Relaxed structures: Zn2SiO4

The amount of N in Zn2SiO4 was varied, by putting it in place of one O atom (4-fold site) in cells of 28 and 14 atoms. In each cell the atoms and the lattice relaxed.

Zn2SiO4 (P-3m1), relaxed in optPBE-vdW (VASP):
{"group": "P-3m1", "cell": {"a": 6.061, "c": 4.913}, "sites": [["O", "2d", "1/3", "2/3", 0.2614], ["O", "6i", 0.1883, 0.3765, 0.7836], ["Si", "2d", "1/3", "2/3", 0.9278], ["Zn", "1a", 0, 0, 0], ["Zn", "3f", 0, 0.5, 0.5]]}

N substituting for O (4-fold site) in Zn2SiO4 (P-3m1), 6.25% N, spin-polarized, relaxed in r2SCAN (VASP):
28
Lattice="5.9495 0 0 -2.9748 5.1524 0 0 0 9.7492" pbc="T T T"
Si 2.975 1.717 0.35
O 1.671 0.965 1.057
O 4.278 0.965 1.057
O 2.975 3.222 1.057
N 0 3.435 1.339
Zn -1.463 2.59 2.427
Zn 1.463 2.59 2.427
Zn 0 5.124 2.427
O 2.975 1.717 3.571
O 0 1.925 3.86
O -1.308 4.19 3.86
O 1.308 4.19 3.86
Si 0 3.435 4.546
Zn 0 0 4.878
Si 2.975 1.717 5.208
O 1.677 0.968 5.923
O 4.272 0.968 5.923
O 2.975 3.216 5.923
O 0 3.435 6.168
Zn 2.975 0.006 7.303
Zn 1.492 2.573 7.303
Zn 4.457 2.573 7.303
O 2.975 1.717 8.478
O 0 1.929 8.673
O -1.305 4.188 8.673
O 1.305 4.188 8.673
Si 0 3.435 9.389
Zn 0 0 9.71

N substituting for O (4-fold site) in Zn2SiO4 (P-3m1), 6.25% N, spin-polarized, relaxed in PBEsol (VASP):
28
Lattice="5.9462 0 0 -2.9731 5.1495 0 0 0 9.7477" pbc="T T T"
Si 2.973 1.717 0.346
O 1.661 0.959 1.055
O 4.285 0.959 1.055
O 2.973 3.231 1.055
N 0 3.433 1.358
Zn -1.46 2.59 2.421
Zn 1.46 2.59 2.421
Zn 0 5.118 2.421
O 2.973 1.717 3.553
O 0 1.912 3.86
O -1.317 4.193 3.86
O 1.317 4.193 3.86
Si 0 3.433 4.546
Zn 0 0 4.878
Si 2.973 1.717 5.204
O 1.668 0.963 5.922
O 4.279 0.963 5.922
O 2.973 3.224 5.922
O 0 3.433 6.179
Zn 2.973 0.003 7.304
Zn 1.489 2.573 7.304
Zn 4.457 2.573 7.304
O 2.973 1.717 8.462
O 0 1.918 8.674
O -1.312 4.19 8.674
O 1.312 4.19 8.674
Si 0 3.433 9.398
Zn 0 0 9.709

N substituting for O (4-fold site) in Zn2SiO4 (P-3m1), 6.25% N, spin-polarized, relaxed in optPBE-vdW (VASP):
28
Lattice="6.048 0 0 -3.024 5.2378 0 0 0 9.8664" pbc="T T T"
Si 3.024 1.746 0.351
O 1.705 0.984 1.064
O 4.343 0.984 1.064
O 3.024 3.269 1.064
N 0 3.492 1.357
Zn -1.485 2.634 2.452
Zn 1.485 2.634 2.452
Zn 0 5.207 2.452
O 3.024 1.746 3.616
O 0 1.963 3.91
O -1.324 4.256 3.91
O 1.324 4.256 3.91
Si 0 3.492 4.601
Zn 0 0 4.933
Si 3.024 1.746 5.27
O 1.711 0.988 5.993
O 4.337 0.988 5.993
O 3.024 3.262 5.993
O 0 3.492 6.241
Zn 3.024 0.004 7.392
Zn 1.515 2.617 7.392
Zn 4.533 2.617 7.392
O 3.024 1.746 8.58
O 0 1.969 8.782
O -1.319 4.253 8.782
O 1.319 4.253 8.782
Si 0 3.492 9.508
Zn 0 0 9.826

N substituting for O (4-fold site) in Zn2SiO4 (P-3m1), 12.5% N, spin-polarized, relaxed in r2SCAN (VASP):
14
Lattice="0 0 -4.8955 2.9694 -5.1431 0 -2.9694 -5.1431 0" pbc="T T T"
Si 0 -3.429 -4.564
O -1.298 -4.178 -3.842
O 1.298 -4.178 -3.842
O 0 -1.93 -3.842
N 0 -6.857 -3.54
Zn -1.465 -7.703 -2.467
Zn 1.465 -7.703 -2.467
Zn 0 -5.166 -2.467
O 0 -3.429 -1.304
O 0 -8.369 -1.04
O -1.309 -6.102 -1.04
O 1.309 -6.102 -1.04
Si 0 -6.857 -0.342
Zn 0 0 -0.022

N substituting for O (4-fold site) in Zn2SiO4 (P-3m1), 12.5% N, spin-polarized, relaxed in PBEsol (VASP):
14
Lattice="0 0 -4.8933 2.9669 -5.1388 0 -2.9669 -5.1388 0" pbc="T T T"
Si 0 -3.426 -4.567
O -1.306 -4.18 -3.843
O 1.306 -4.18 -3.843
O 0 -1.918 -3.843
N 0 -6.852 -3.518
Zn -1.461 -7.695 -2.468
Zn 1.461 -7.695 -2.468
Zn 0 -5.165 -2.468
O 0 -3.426 -1.323
O 0 -8.373 -1.036
O -1.317 -6.091 -1.036
O 1.317 -6.091 -1.036
Si 0 -6.852 -0.33
Zn 0 0 -0.028

N substituting for O (4-fold site) in Zn2SiO4 (P-3m1), 12.5% N, spin-polarized, relaxed in optPBE-vdW (VASP):
14
Lattice="0 0 -4.9541 3.0179 -5.2272 0 -3.0179 -5.2272 0" pbc="T T T"
Si 0 -3.485 -4.62
O -1.313 -4.243 -3.893
O 1.313 -4.243 -3.893
O 0 -1.968 -3.893
N 0 -6.97 -3.579
Zn -1.487 -7.828 -2.498
Zn 1.487 -7.828 -2.498
Zn 0 -5.253 -2.498
O 0 -3.485 -1.32
O 0 -8.499 -1.046
O -1.324 -6.205 -1.046
O 1.324 -6.205 -1.046
Si 0 -6.97 -0.338
Zn 0 0 -0.033
